Relaxed structures: SrCeN2

One point defect at a time was put into SrCeN2: Sr vacancy; H interstitial. The perfect cell has 28 atoms. Its lattice was held, and the atoms relaxed.

SrCeN2 (R-3m), relaxed in PBEsol:
{"group": "R-3m", "cell": {"a": 3.616, "c": 17.76}, "sites": [["Ce", "3b", 0, 0, 0.5], ["N", "6c", 0, 0, 0.2354], ["Sr", "3a", 0, 0, 0]]}

A neutral Sr vacancy in SrCeN2 (R-3m), 28-atom cell, spin-polarized, relaxed in PBEsol:
{"group": "R-3", "cell": {"a": 9.568, "c": 17.76}, "sites": [["Ce", "3b", 0, 0, 0.5], ["Ce", "18f", 0.0503, 0.8126, 0.1638], ["N", "6c", 0, 0, 0.2334], ["N", "18f", 0.0448, 0.8092, 0.4301], ["N", "18f", 0.0469, 0.7882, 0.8962], ["Sr", "18f", 0.0526, 0.8078, 0.6671]]}

A neutral Sr vacancy in SrCeN2 (R-3m), 28-atom cell, spin-polarized, relaxed in r2SCAN:
{"group": "R-3", "cell": {"a": 9.625, "c": 17.948}, "sites": [["Ce", "3b", 0, 0, 0.5], ["Ce", "18f", 0.0514, 0.2387, 0.1645], ["N", "6c", 0, 0, 0.2334], ["N", "18f", 0.0442, 0.2358, 0.4298], ["N", "18f", 0.0459, 0.2587, 0.8966], ["Sr", "18f", 0.0527, 0.2445, 0.6672]]}

A neutral H interstitial in SrCeN2 (R-3m), 28-atom cell, relaxed in PBEsol:
29
Lattice="5.4243 -1.0439 -5.9202 -1.8081 5.2195 -5.9202 3.6162 4.1756 5.9202" pbc="T T T"
N 3.62 4.202 -7.696
Sr 5.434 5.306 -6.051
Sr 3.6 2.116 -5.939
Sr 1.823 5.219 -5.933
N 5.424 3.147 -4.367
N 3.646 0.023 -4.199
N 1.808 3.156 -4.176
N 3.629 6.234 -4.2
N 7.237 6.23 -4.194
N -0.018 6.284 -4.192
H 5.435 4.165 -4.138
Ce 1.839 1.042 -2.971
Ce 5.421 1.027 -2.973
Ce -0.006 4.189 -2.976
Ce 1.824 7.329 -2.995
Ce 5.425 7.283 -2.99
Ce 3.535 4.202 -2.909
Ce 7.333 4.2 -2.905
N 3.63 2.096 -1.751
N 7.249 2.11 -1.769
N 1.803 5.229 -1.756
N 5.429 5.203 -1.765
N 3.625 8.346 -1.763
N 0.014 2.092 -1.735
Sr 0.03 0.013 0.002
Sr 1.816 3.14 -0.009
Sr 5.434 3.151 -0.023
Sr 3.615 6.277 0.001
N 3.638 4.191 1.737

A neutral H interstitial in SrCeN2 (R-3m), 28-atom cell, relaxed in r2SCAN:
29
Lattice="5.4567 -1.0501 -5.9828 -1.8189 5.2507 -5.9828 3.6378 4.2006 5.9828" pbc="T T T"
N 3.645 4.232 -7.763
Sr 5.47 5.337 -6.113
Sr 3.618 2.128 -6.003
Sr 1.833 5.252 -5.994
N 5.456 3.16 -4.434
N 3.668 0.031 -4.255
N 3.65 6.281 -4.255
N 1.818 3.179 -4.231
H 5.469 4.158 -4.199
N -0.02 6.323 -4.248
N 7.281 6.273 -4.246
Ce 1.854 1.047 -3.003
Ce 5.453 1.024 -3
Ce -0.007 4.215 -3.008
Ce 5.455 7.323 -3.02
Ce 1.836 7.378 -3.027
Ce 3.549 4.231 -2.937
Ce 7.384 4.228 -2.931
N 3.649 2.111 -1.758
N 7.294 2.126 -1.773
N 5.46 5.24 -1.773
N 1.821 5.257 -1.761
N 3.646 8.399 -1.769
N 0.005 2.101 -1.742
Sr 0.03 0.012 0.003
Sr 1.829 3.154 -0.011
Sr 5.467 3.171 -0.025
Sr 3.636 6.315 0.003
N 3.662 4.216 1.745
